Relaxed structures: GaTe

The amount of Be in GaTe was varied, by putting it in place of one Ga atom in cells of 32 and 8 atoms. In each cell the atoms and the lattice relaxed.

Be substituting for Ga in GaTe (P63/mmc), 6.25% Be, relaxed in r2SCAN+D3(BJ) (our DFT code):
{"group": "P3m1", "cell": {"a": 8.132, "c": 16.626}, "sites": [["Be", "1a", 0, 0, 0.1656], ["Ga", "1a", 0, 0, 0.304], ["Ga", "1c", "2/3", "1/3", 0.6779], ["Ga", "1c", "2/3", "1/3", 0.824], ["Ga", "3d", 0.0015, 0.5008, 0.1774], ["Ga", "3d", 0.0026, 0.5013, 0.3238], ["Ga", "3d", 0.1667, 0.3335, 0.6782], ["Ga", "3d", 0.1668, 0.3336, 0.8242], ["Te", "1a", 0, 0, 0.6029], ["Te", "1a", 0, 0, 0.8993], ["Te", "1c", "2/3", "1/3", 0.1047], ["Te", "1c", "2/3", "1/3", 0.3966], ["Te", "3d", 0, 0.5, 0.8996], ["Te", "3d", 0.0003, 0.5001, 0.6026], ["Te", "3d", 0.1608, 0.3217, 0.1088], ["Te", "3d", 0.1623, 0.3247, 0.3937]]}

Be substituting for Ga in GaTe (P63/mmc), 6.25% Be, relaxed in rVV10 (our DFT code):
{"group": "P3m1", "cell": {"a": 8.302, "c": 16.651}, "sites": [["Be", "1a", 0, 0, 0.1624], ["Ga", "1a", 0, 0, 0.3022], ["Ga", "1c", "2/3", "1/3", 0.6763], ["Ga", "1c", "2/3", "1/3", 0.8254], ["Ga", "3d", 0.0009, 0.5004, 0.1768], ["Ga", "3d", 0.0033, 0.5016, 0.3262], ["Ga", "3d", 0.1668, 0.3335, 0.6765], ["Ga", "3d", 0.1669, 0.3338, 0.8255], ["Te", "1a", 0, 0, 0.5996], ["Te", "1a", 0, 0, 0.9022], ["Te", "1c", "2/3", "1/3", 0.1017], ["Te", "1c", "2/3", "1/3", 0.4002], ["Te", "3d", 0.0001, 0.5, 0.9027], ["Te", "3d", 0.0003, 0.5002, 0.5992], ["Te", "3d", 0.16, 0.32, 0.1063], ["Te", "3d", 0.1615, 0.323, 0.3968]]}

Be substituting for Ga in GaTe (P63/mmc), 6.25% Be, relaxed in LDA (GPAW):
{"group": "P3m1", "cell": {"a": 8.026, "c": 16.136}, "sites": [["Be", "1a", 0, 0, 0.1627], ["Ga", "1a", 0, 0, 0.3037], ["Ga", "1c", "2/3", "1/3", 0.6761], ["Ga", "1c", "2/3", "1/3", 0.8256], ["Ga", "3d", 0.0015, 0.5007, 0.1763], ["Ga", "3d", 0.003, 0.5015, 0.326], ["Ga", "3d", 0.1668, 0.3336, 0.6764], ["Ga", "3d", 0.1669, 0.3338, 0.8258], ["Te", "1a", 0, 0, 0.5983], ["Te", "1a", 0, 0, 0.9038], ["Te", "1c", "2/3", "1/3", 0.1005], ["Te", "1c", "2/3", "1/3", 0.4013], ["Te", "3d", 0.0004, 0.5002, 0.5978], ["Te", "3d", 0.1605, 0.3209, 0.1048], ["Te", "3d", 0.1612, 0.3224, 0.398], ["Te", "3d", 0.5, 0.0001, 0.9042]]}

Be substituting for Ga in GaTe (P63/mmc), 6.25% Be, relaxed in HSE06+D3(BJ) (VASP):
{"group": "P3m1", "cell": {"a": 8.033, "c": 16.092}, "sites": [["Be", "1a", 0, 0, 0.1625], ["Ga", "1a", 0, 0, 0.3045], ["Ga", "1c", "2/3", "1/3", 0.6754], ["Ga", "1c", "2/3", "1/3", 0.8261], ["Ga", "3d", 0.0017, 0.5009, 0.1755], ["Ga", "3d", 0.0028, 0.5014, 0.3263], ["Ga", "3d", 0.1668, 0.3336, 0.6759], ["Ga", "3d", 0.1669, 0.3338, 0.8264], ["Te", "1a", 0, 0, 0.5977], ["Te", "1a", 0, 0, 0.9045], ["Te", "1c", "2/3", "1/3", 0.1], ["Te", "1c", "2/3", "1/3", 0.4019], ["Te", "3d", 0.0005, 0.5003, 0.5971], ["Te", "3d", 0.1604, 0.3207, 0.1042], ["Te", "3d", 0.1615, 0.3229, 0.3987], ["Te", "3d", 0.5, 0, 0.9049]]}

Be substituting for Ga in GaTe (P63/mmc), 25% Be, relaxed in r2SCAN+D3(BJ) (our DFT code):
8
Lattice="4.0286 0 0 -2.0143 3.4889 0 0 0 16.2453" pbc="T T T"
Te 2.014 1.163 2.025
Be 0 2.326 2.589
Ga 0 2.326 4.997
Te 2.014 1.163 6.3
Te 0 2.326 9.784
Ga 2.014 1.163 11.054
Ga 2.014 1.163 13.482
Te 0 2.326 14.75

Be substituting for Ga in GaTe (P63/mmc), 25% Be, relaxed in rVV10 (our DFT code):
8
Lattice="4.0996 0 0 -2.0498 3.5504 0 0 0 16.2602" pbc="T T T"
Te 2.05 1.183 1.996
Be 0 2.367 2.581
Ga 0 2.367 5.014
Te 2.05 1.183 6.372
Te 0 2.367 9.723
Ga 2.05 1.183 11.029
Ga 2.05 1.183 13.51
Te 0 2.367 14.815

Be substituting for Ga in GaTe (P63/mmc), 25% Be, relaxed in LDA (GPAW):
8
Lattice="3.9769 0 0 -1.9884 3.4441 0 0 0 15.7132" pbc="T T T"
Te 1.988 1.148 1.922
Be 0 2.296 2.483
Ga 0 2.296 4.845
Te 1.988 1.148 6.164
Te 0 2.296 9.374
Ga 1.988 1.148 10.654
Ga 1.988 1.148 13.067
Te 0 2.296 14.345

Be substituting for Ga in GaTe (P63/mmc), 25% Be, relaxed in HSE06+D3(BJ) (VASP):
8
Lattice="3.9817 0 0 -1.9909 3.4483 0 0 0 15.6126" pbc="T T T"
Te 1.991 1.149 1.902
Be 0 2.299 2.445
Ga 0 2.299 4.817
Te 1.991 1.149 6.125
Te 0 2.299 9.304
Ga 1.991 1.149 10.579
Ga 1.991 1.149 13.003
Te 0 2.299 14.277
